Relaxed structures: SrAuP

Films of SrAuP with (11-20) faces were cut to different thicknesses. Each has the bulk's composition, and bare surfaces. Indices refer to the conventional cell of the ordered crystal (P63/mmc). The in-plane lattice was held at the bulk's, and all atoms relaxed.

The (11-20) surface of SrAuP (P63/mmc), 4.3 Å film, relaxed in r2SCAN (VASP):
12
Lattice="8.5051 0 0 0 7.5232 0 0 0 15.1531" pbc="T T F"
P 2.126 1.347 6.488
P 6.379 6.176 6.488
Sr 0 3.762 6.55
Sr 4.253 3.762 6.55
Au 6.379 1.033 6.705
Au 2.126 6.49 6.705
Au 2.126 2.729 8.448
Au 6.379 4.795 8.448
Sr 0 0 8.603
Sr 4.253 0 8.603
P 6.379 2.414 8.665
P 2.126 5.109 8.665

The (11-20) surface of SrAuP (P63/mmc), 4.3 Å film, relaxed in PBEsol (VASP):
12
Lattice="8.4079 0 0 0 7.456 0 0 0 15.1531" pbc="T T F"
P 2.102 1.321 6.49
P 6.306 6.135 6.49
Sr 0 3.728 6.561
Sr 4.204 3.728 6.561
Au 6.306 1.045 6.701
Au 2.102 6.411 6.701
Au 2.102 2.683 8.452
Au 6.306 4.773 8.452
Sr 0 0 8.592
Sr 4.204 0 8.592
P 6.306 2.407 8.664
P 2.102 5.049 8.664

The (11-20) surface of SrAuP (P63/mmc), 6.5 Å film, relaxed in r2SCAN (VASP):
18
Lattice="8.5051 0 0 0 7.5232 0 0 0 17.3062" pbc="T T F"
P 2.126 1.462 6.361
P 6.379 6.062 6.361
Sr 0 3.762 6.55
Sr 4.253 3.762 6.55
Au 6.379 0.91 6.792
Au 2.126 6.614 6.792
Sr 0 0 8.653
Sr 4.253 0 8.653
Au 2.126 2.395 8.653
P 6.379 2.617 8.653
P 2.126 4.906 8.653
Au 6.379 5.128 8.653
Au 6.379 0.91 10.514
Au 2.126 6.614 10.514
Sr 0 3.762 10.756
Sr 4.253 3.762 10.756
P 2.126 1.462 10.945
P 6.379 6.062 10.945

The (11-20) surface of SrAuP (P63/mmc), 6.5 Å film, relaxed in PBEsol (VASP):
18
Lattice="8.4079 0 0 0 7.456 0 0 0 17.3062" pbc="T T F"
P 2.102 1.431 6.378
P 6.306 6.025 6.378
Sr 0 3.728 6.561
Sr 4.204 3.728 6.561
Au 6.306 0.933 6.793
Au 2.102 6.523 6.793
Sr 0 0 8.653
Sr 4.204 0 8.653
Au 2.102 2.363 8.653
P 6.306 2.611 8.653
P 2.102 4.845 8.653
Au 6.306 5.093 8.653
Au 6.306 0.933 10.513
Au 2.102 6.523 10.513
Sr 0 3.728 10.745
Sr 4.204 3.728 10.745
P 2.102 1.431 10.928
P 6.306 6.025 10.928

The (11-20) surface of SrAuP (P63/mmc), 8.6 Å film, relaxed in r2SCAN (VASP):
24
Lattice="8.5051 0 0 0 7.5232 0 0 0 19.4592" pbc="T T F"
P 2.126 1.482 6.399
P 6.379 6.041 6.399
Sr 0 3.762 6.542
Sr 4.253 3.762 6.542
Au 6.379 0.862 6.784
Au 2.126 6.661 6.784
P 6.379 2.552 8.554
P 2.126 4.972 8.554
Au 2.126 2.394 8.682
Au 6.379 5.129 8.682
Sr 0 0 8.751
Sr 4.253 0 8.751
Sr 0 3.762 10.708
Sr 4.253 3.762 10.708
Au 6.379 1.367 10.777
Au 2.126 6.156 10.777
P 2.126 1.21 10.905
P 6.379 6.313 10.905
Au 2.126 2.899 12.675
Au 6.379 4.624 12.675
Sr 0 0 12.917
Sr 4.253 0 12.917
P 6.379 2.279 13.06
P 2.126 5.244 13.06

The (11-20) surface of SrAuP (P63/mmc), 8.6 Å film, relaxed in PBEsol (VASP):
24
Lattice="8.4079 0 0 0 7.456 0 0 0 19.4592" pbc="T T F"
P 2.102 1.447 6.435
P 6.306 6.009 6.435
Sr 0 3.728 6.569
Sr 4.204 3.728 6.569
Au 6.306 0.891 6.8
Au 2.102 6.565 6.8
P 6.306 2.544 8.58
P 2.102 4.912 8.58
Sr 0 0 8.748
Sr 4.204 0 8.748
Au 2.102 2.394 8.691
Au 6.306 5.062 8.691
Sr 0 3.728 10.711
Sr 4.204 3.728 10.711
Au 6.306 1.334 10.768
Au 2.102 6.122 10.768
P 2.102 1.184 10.88
P 6.306 6.272 10.88
Au 2.102 2.837 12.66
Au 6.306 4.619 12.66
Sr 0 0 12.89
Sr 4.204 0 12.89
P 6.306 2.281 13.024
P 2.102 5.175 13.024
